Relaxed structures: PbGa4Te7

Biaxial strain was applied to PbGa4Te7 in the (0001) plane. Positive strain is tensile. Indices refer to the conventional cell of the ordered crystal (P-3m1). The atoms and the rest of the lattice relaxed, so that the only stress is the imposed one.

PbGa4Te7 (P-3m1), -1.5% biaxial strain in the (0001) plane, relaxed in PBE+D3(BJ) (VASP):
{"group": "P-3m1", "cell": {"a": 4.068, "c": 22.26}, "sites": [["Ga", "2d", "1/3", "2/3", 0.5804], ["Ga", "2d", "1/3", "2/3", 0.8232], ["Pb", "1a", 0, 0, 0], ["Te", "1b", 0, 0, 0.5], ["Te", "2c", 0, 0, 0.2412], ["Te", "2d", "1/3", "2/3", 0.0965], ["Te", "2d", "1/3", "2/3", 0.355]]}

PbGa4Te7 (P-3m1), -3% biaxial strain in the (0001) plane, relaxed in PBE+D3(BJ) (VASP):
{"group": "P-3m1", "cell": {"a": 4.006, "c": 22.758}, "sites": [["Ga", "2d", "1/3", "2/3", 0.58], ["Ga", "2d", "1/3", "2/3", 0.8247], ["Pb", "1a", 0, 0, 0], ["Te", "1b", 0, 0, 0.5], ["Te", "2c", 0, 0, 0.2393], ["Te", "2d", "1/3", "2/3", 0.0957], ["Te", "2d", "1/3", "2/3", 0.3559]]}

PbGa4Te7 (P-3m1), -4.5% biaxial strain in the (0001) plane, relaxed in PBE+D3(BJ) (VASP):
{"group": "P-3m1", "cell": {"a": 3.944, "c": 23.398}, "sites": [["Ga", "2d", "1/3", "2/3", 0.5793], ["Ga", "2d", "1/3", "2/3", 0.827], ["Pb", "1a", 0, 0, 0], ["Te", "1b", 0, 0, 0.5], ["Te", "2c", 0, 0, 0.2364], ["Te", "2d", "1/3", "2/3", 0.0941], ["Te", "2d", "1/3", "2/3", 0.357]]}

PbGa4Te7 (P-3m1), -4.5% biaxial strain in the (0001) plane, other dimensions held, relaxed in PBE+D3(BJ) (VASP):
{"group": "P-3m1", "cell": {"a": 3.944, "c": 21.841}, "sites": [["Ga", "2d", "1/3", "2/3", 0.5797], ["Ga", "2d", "1/3", "2/3", 0.8229], ["Pb", "1a", 0, 0, 0], ["Te", "1b", 0, 0, 0.5], ["Te", "2c", 0, 0, 0.2441], ["Te", "2d", "1/3", "2/3", 0.0981], ["Te", "2d", "1/3", "2/3", 0.3532]]}
